Relaxed structures: Cu2HfSe3

One point defect at a time was put into Cu2HfSe3: Cu vacancy (9-fold site); Se vacancy (next to 3 Cu and 1 Hf); Cu-on-Hf antisite. The perfect cell has 24 atoms. Its lattice was held, and the atoms relaxed.

A neutral Cu vacancy (9-fold site) in Cu2HfSe3 (P21/m), 24-atom cell, relaxed in r2SCAN+D3(BJ):
23
Lattice="0 -7.4905 0 6.9834 -3.7453 0.2673 -2.2905 3.7453 9.6697" pbc="T T T"
Cu 3.927 -8.427 0.914
Cu 3.888 -4.682 0.978
Se 2.568 -6.569 1.732
Se 2.568 -2.794 1.732
Se 6.161 -8.427 1.889
Se 6.175 -4.682 1.944
Hf 4.732 -6.617 3.056
Hf 4.732 -2.746 3.056
Cu -0.583 -0.936 4.107
Se 3.868 -4.682 4.906
Se 0.684 -6.551 5.007
Se 0.684 -2.812 5.007
Se 4.01 -0.936 4.977
Cu 5.222 -6.505 5.829
Cu 5.222 -2.858 5.829
Hf -0.041 -4.682 6.82
Hf 0.086 -0.936 6.879
Se -1.473 -2.787 8.016
Se -1.473 0.914 8.016
Se 2.108 -4.682 8.164
Se 2.192 -0.936 8.269
Cu 0.804 -2.812 8.996
Cu 0.804 0.939 8.996

A neutral Cu vacancy (9-fold site) in Cu2HfSe3 (P21/m), 24-atom cell, relaxed in rVV10:
23
Lattice="0 -7.6122 0 7.0574 -3.8061 0.2839 -2.2957 3.8061 9.7763" pbc="T T T"
Cu 3.973 -8.564 0.941
Cu 3.915 -4.758 1.001
Se 2.567 -6.678 1.78
Se 2.567 -2.837 1.78
Se 6.257 -8.564 1.93
Se 6.267 -4.758 1.958
Hf 4.787 -6.72 3.09
Hf 4.787 -2.796 3.09
Cu -0.564 -0.952 4.147
Se 3.888 -4.758 4.969
Se 4.015 -0.952 5.029
Se 0.742 -6.652 5.078
Se 0.742 -2.863 5.078
Cu 5.295 -6.625 5.891
Cu 5.295 -2.89 5.891
Hf -0.029 -4.758 6.92
Hf 0.091 -0.952 6.963
Se -1.502 -2.833 8.118
Se -1.502 0.93 8.118
Se 2.177 -4.758 8.245
Se 2.255 -0.952 8.343
Cu 0.833 -2.858 9.095
Cu 0.833 0.955 9.095

A neutral Cu vacancy (9-fold site) in Cu2HfSe3 (P21/m), 24-atom cell, relaxed in r2SCAN+D3(BJ)-ATM:
23
Lattice="0 -7.5006 0 7.0509 -3.7503 0.2354 -2.3588 3.7503 9.7258" pbc="T T T"
Cu 3.953 -8.438 0.901
Cu 3.914 -4.688 0.964
Se 2.595 -6.577 1.716
Se 2.595 -2.798 1.716
Se 6.183 -8.438 1.886
Se 6.2 -4.688 1.943
Hf 4.754 -6.625 3.05
Hf 4.754 -2.751 3.05
Cu -0.621 -0.938 4.139
Se 3.897 -4.688 4.907
Se 0.658 -6.563 5.037
Se 0.658 -2.813 5.037
Se 4.041 -0.938 4.976
Cu 5.261 -6.515 5.821
Cu 5.261 -2.861 5.821
Hf -0.066 -4.688 6.85
Hf 0.059 -0.938 6.91
Se -1.502 -2.791 8.042
Se -1.502 0.916 8.042
Se 2.078 -4.688 8.203
Se 2.162 -0.938 8.309
Cu 0.774 -2.816 9.033
Cu 0.774 0.941 9.033

A neutral Se vacancy (next to 3 Cu and 1 Hf) in Cu2HfSe3 (P21/m), 24-atom cell, relaxed in r2SCAN+D3(BJ):
23
Lattice="0 -7.4905 0 6.9834 -3.7453 0.2673 -2.2905 3.7453 9.6697" pbc="T T T"
Cu 3.832 -8.427 0.916
Cu 3.878 -4.682 0.937
Se 2.518 -6.542 1.681
Se 2.518 -2.821 1.681
Se 6.106 -8.427 1.907
Se 6.146 -4.682 1.981
Hf 4.607 -6.561 3.025
Hf 4.607 -2.802 3.025
Cu -0.568 -4.682 4.122
Cu -0.558 -0.936 4.158
Se 3.897 -0.936 4.931
Se 0.792 -6.539 5.044
Se 3.913 -4.682 4.981
Se 0.792 -2.824 5.044
Cu 5.253 -6.571 5.824
Cu 5.253 -2.792 5.824
Hf 0.052 -0.936 6.936
Hf 0.021 -4.682 6.953
Se -1.478 -2.809 7.998
Se -1.478 0.936 7.998
Se 2.16 -0.936 8.263
Cu 0.923 -3.063 8.906
Cu 0.923 1.19 8.906

A neutral Se vacancy (next to 3 Cu and 1 Hf) in Cu2HfSe3 (P21/m), 24-atom cell, relaxed in rVV10:
23
Lattice="0 -7.6122 0 7.0574 -3.8061 0.2839 -2.2957 3.8061 9.7763" pbc="T T T"
Cu 3.893 -8.564 0.984
Cu 3.933 -4.758 0.954
Se 2.544 -6.642 1.729
Se 2.544 -2.873 1.729
Se 6.229 -8.564 1.93
Se 6.269 -4.758 2.003
Hf 4.69 -6.663 3.06
Hf 4.69 -2.852 3.06
Cu -0.562 -4.758 4.167
Cu -0.541 -0.952 4.212
Se 3.913 -4.758 5.018
Se 3.904 -0.952 4.978
Se 0.839 -6.643 5.127
Se 0.839 -2.873 5.127
Cu 5.28 -6.667 5.906
Cu 5.28 -2.848 5.906
Hf -0.043 -4.758 7.017
Hf 0.04 -0.952 7.035
Se -1.531 -2.844 8.108
Se -1.531 0.941 8.108
Se 2.209 -0.952 8.338
Cu 1.003 -3.199 8.964
Cu 1.003 1.296 8.964

A neutral Se vacancy (next to 3 Cu and 1 Hf) in Cu2HfSe3 (P21/m), 24-atom cell, relaxed in r2SCAN+D3(BJ)-ATM:
23
Lattice="0 -7.5006 0 7.0509 -3.7503 0.2354 -2.3588 3.7503 9.7258" pbc="T T T"
Cu 3.861 -8.438 0.914
Cu 3.909 -4.688 0.925
Se 2.547 -6.55 1.669
Se 2.547 -2.826 1.669
Se 6.136 -8.438 1.907
Se 6.176 -4.688 1.978
Hf 4.634 -6.569 3.019
Hf 4.634 -2.807 3.019
Cu -0.605 -4.688 4.153
Cu -0.592 -0.938 4.188
Se 3.926 -0.938 4.93
Se 3.942 -4.688 4.974
Se 0.764 -6.548 5.071
Se 0.764 -2.828 5.071
Cu 5.288 -6.578 5.816
Cu 5.288 -2.798 5.816
Hf -0.014 -4.688 6.979
Hf 0.026 -0.938 6.966
Se -1.509 -2.811 8.023
Se -1.509 0.936 8.023
Se 2.125 -0.938 8.306
Cu 0.887 -3.079 8.943
Cu 0.887 1.204 8.943

A neutral Cu-on-Hf antisite in Cu2HfSe3 (P21/m), 24-atom cell, spin-polarized, relaxed in r2SCAN+D3(BJ):
24
Lattice="0 -7.4905 0 6.9834 -3.7453 0.2673 -2.2905 3.7453 9.6697" pbc="T T T"
Cu 3.971 -8.427 0.861
Cu 3.86 -4.682 0.952
Se 2.572 -6.591 1.712
Se 2.572 -2.773 1.712
Se 6.154 -4.682 1.831
Se 6.214 -8.427 1.916
Hf 4.72 -6.566 3.049
Hf 4.72 -2.798 3.049
Cu -0.438 -0.936 3.946
Cu -0.431 -4.682 4.147
Se 0.754 -6.611 4.899
Se 3.986 -4.682 4.899
Se 0.754 -2.752 4.899
Se 3.969 -0.936 4.922
Cu 5.35 -6.607 5.832
Cu 5.35 -2.756 5.832
Hf 0.053 -0.936 6.781
Cu -0.355 -4.682 7.763
Se -1.57 -2.674 7.978
Se -1.57 0.801 7.978
Se 2 -4.682 8.168
Se 2.162 -0.936 8.208
Cu 0.759 -2.76 8.953
Cu 0.759 0.887 8.953

A neutral Cu-on-Hf antisite in Cu2HfSe3 (P21/m), 24-atom cell, spin-polarized, relaxed in rVV10:
24
Lattice="0 -7.6122 0 7.0574 -3.8061 0.2839 -2.2957 3.8061 9.7763" pbc="T T T"
Cu 4.022 -8.564 0.878
Cu 3.888 -4.758 0.982
Se 2.578 -6.702 1.763
Se 6.251 -4.758 1.843
Se 2.578 -2.813 1.763
Se 6.319 -8.564 1.93
Hf 4.789 -6.675 3.081
Hf 4.789 -2.841 3.081
Cu -0.407 -0.952 3.984
Cu -0.416 -4.758 4.196
Se 3.977 -4.758 4.937
Se 0.813 -6.716 4.969
Se 0.813 -2.8 4.969
Se 3.993 -0.952 4.976
Cu 5.409 -6.687 5.892
Cu 5.409 -2.828 5.892
Hf 0.066 -0.952 6.857
Cu -0.387 -4.758 7.954
Se -1.613 -2.702 8.072
Se -1.613 0.799 8.072
Se 2.057 -4.758 8.24
Se 2.23 -0.952 8.276
Cu 0.799 -2.796 9.057
Cu 0.799 0.893 9.057

A neutral Cu-on-Hf antisite in Cu2HfSe3 (P21/m), 24-atom cell, spin-polarized, relaxed in r2SCAN+D3(BJ)-ATM:
24
Lattice="0 -7.5006 0 7.0509 -3.7503 0.2354 -2.3588 3.7503 9.7258" pbc="T T T"
Cu 3.997 -8.438 0.849
Cu 3.886 -4.688 0.94
Se 2.599 -6.599 1.699
Se 2.599 -2.776 1.699
Se 6.18 -4.688 1.829
Se 6.24 -8.438 1.915
Hf 4.743 -6.575 3.043
Hf 4.743 -2.8 3.043
Cu -0.484 -0.938 3.979
Cu -0.464 -4.688 4.18
Se 0.726 -6.625 4.918
Se 4.008 -4.688 4.893
Se 0.726 -2.751 4.918
Se 4.004 -0.938 4.923
Cu 5.389 -6.608 5.821
Cu 5.389 -2.768 5.821
Hf 0.031 -0.938 6.81
Cu -0.383 -4.688 7.807
Se -1.595 -2.677 8.002
Se -1.595 0.802 8.002
Se 1.971 -4.688 8.212
Se 2.134 -0.938 8.249
Cu 0.73 -2.762 8.991
Cu 0.73 0.887 8.991
